NbW2MoS8 (Cm)

The starting structure is that of WS2 (P6_3/mmc), with 1/4 of the W replaced by Mo and 1/4 of the W replaced by Nb in one ordered arrangement.

The geometry is from r2SCAN+D3(BJ) (VASP, 450 eV cutoff) under symmetry constraints.

Computing times, on virtual CPUs of a shared server
Method | k-points | One run
r2SCAN+D3(BJ) (VASP) | 9×6×9 | not given
r2SCAN+D3(BJ) (GPAW) | 9×6×9 | 47 min on 8 CPUs
One run is the wall time to compute the 12-atom cell from scratch, at fixed geometry with those k-points, plus any analysis of its bands, orbitals and charges, which differs between methods.

The density of states is a broadened average over interpolated bands, and can be 20% or more from the value at the Fermi level itself. The formation energy's elemental references include the S8 molecule.

Formation energy (eV/atom): r2SCAN+D3(BJ) gives −1.066
Density of states within 0.4 eV of E_F (states/eV per atom): r2SCAN+D3(BJ) gives 0.21

data_NbW2MoS8
_symmetry_space_group_name_H-M 'Cm'
_symmetry_Int_Tables_number 8
_cell_length_a 25.068
_cell_length_b 3.212
_cell_length_c 5.569
_cell_angle_alpha 90
_cell_angle_beta 102.83
_cell_angle_gamma 90
loop_
_atom_site_label
_atom_site_fract_x
_atom_site_fract_y
_atom_site_fract_z
S1 0.812 0 0.4835
S2 0.062 0 0.3947
S3 0.938 0 0.6096
S4 0.188 0 0.5207
S5 0.3103 0 0.9726
S6 0.5619 0 0.896
S7 0.4397 0 0.1019
S8 0.6881 0 0.022
Nb1 0.875 0 0.2027
Mo1 0.125 0 0.7928
W1 0.625 0 0.2904
W2 0.375 0 0.713